Relaxed structures: NbCr2

In NbCr2, one Nb atom in 8 was replaced by Cu or Pt. All runs used one cell of 24 atoms, in which the atoms and the lattice relaxed.

NbCr2 (Fd-3m), relaxed in SG4 (VASP):
{"group": "Fd-3m", "origin": 2, "cell": {"a": 6.872}, "sites": [["Cr", "16c", 0, 0, 0], ["Nb", "8b", 0.125, 0.125, 0.625]]}

Cu substituting for Nb in NbCr2 (Fd-3m), 1 in 8, relaxed in r2SCAN (our DFT code):
{"group": "P-43m", "cell": {"a": 6.873}, "sites": [["Cr", "4e", 0.126, 0.126, 0.874], ["Cr", "12i", 0.128, 0.3776, 0.6224], ["Cu", "1b", 0.5, 0.5, 0.5], ["Nb", "3d", 0, 0, 0.5], ["Nb", "4e", 0.2554, 0.2554, 0.2554]]}

Cu substituting for Nb in NbCr2 (Fd-3m), 1 in 8, relaxed in PBEsol (our DFT code):
{"group": "P-43m", "cell": {"a": 6.83}, "sites": [["Cr", "4e", 0.1257, 0.1257, 0.8743], ["Cr", "12i", 0.128, 0.3776, 0.6224], ["Cu", "1b", 0.5, 0.5, 0.5], ["Nb", "3d", 0, 0, 0.5], ["Nb", "4e", 0.255, 0.255, 0.255]]}

Cu substituting for Nb in NbCr2 (Fd-3m), 1 in 8, relaxed in SG4 (VASP):
{"group": "P-43m", "cell": {"a": 6.833}, "sites": [["Cr", "4e", 0.1257, 0.1257, 0.8743], ["Cr", "12i", 0.1279, 0.3775, 0.6225], ["Cu", "1b", 0.5, 0.5, 0.5], ["Nb", "3d", 0, 0, 0.5], ["Nb", "4e", 0.2549, 0.2549, 0.2549]]}

Cu substituting for Nb in NbCr2 (Fd-3m), 1 in 8, relaxed in HSE06 (our DFT code):
{"group": "P-43m", "cell": {"a": 6.834}, "sites": [["Cr", "4e", 0.1262, 0.1262, 0.8738], ["Cr", "12i", 0.1272, 0.3775, 0.6225], ["Cu", "1b", 0.5, 0.5, 0.5], ["Nb", "3d", 0, 0, 0.5], ["Nb", "4e", 0.2566, 0.2566, 0.2566]]}

Pt substituting for Nb in NbCr2 (Fd-3m), 1 in 8, relaxed in r2SCAN (our DFT code):
{"group": "P-43m", "cell": {"a": 6.883}, "sites": [["Cr", "4e", 0.1269, 0.1269, 0.8731], ["Cr", "12i", 0.126, 0.3769, 0.6231], ["Nb", "3d", 0, 0, 0.5], ["Nb", "4e", 0.2537, 0.2537, 0.2537], ["Pt", "1b", 0.5, 0.5, 0.5]]}

Pt substituting for Nb in NbCr2 (Fd-3m), 1 in 8, relaxed in PBEsol (our DFT code):
{"group": "P-43m", "cell": {"a": 6.841}, "sites": [["Cr", "4e", 0.1265, 0.1265, 0.8735], ["Cr", "12i", 0.1262, 0.3769, 0.6231], ["Nb", "3d", 0, 0, 0.5], ["Nb", "4e", 0.2533, 0.2533, 0.2533], ["Pt", "1b", 0.5, 0.5, 0.5]]}

Pt substituting for Nb in NbCr2 (Fd-3m), 1 in 8, relaxed in SG4 (VASP):
{"group": "P-43m", "cell": {"a": 6.843}, "sites": [["Cr", "4e", 0.1264, 0.1264, 0.8736], ["Cr", "12i", 0.1262, 0.3769, 0.6231], ["Nb", "3d", 0, 0, 0.5], ["Nb", "4e", 0.2535, 0.2535, 0.2535], ["Pt", "1b", 0.5, 0.5, 0.5]]}

Pt substituting for Nb in NbCr2 (Fd-3m), 1 in 8, relaxed in HSE06 (our DFT code):
{"group": "P-43m", "cell": {"a": 6.842}, "sites": [["Cr", "4e", 0.1279, 0.1279, 0.8721], ["Cr", "12i", 0.125, 0.3768, 0.6232], ["Nb", "3d", 0, 0, 0.5], ["Nb", "4e", 0.2557, 0.2557, 0.2557], ["Pt", "1b", 0.5, 0.5, 0.5]]}
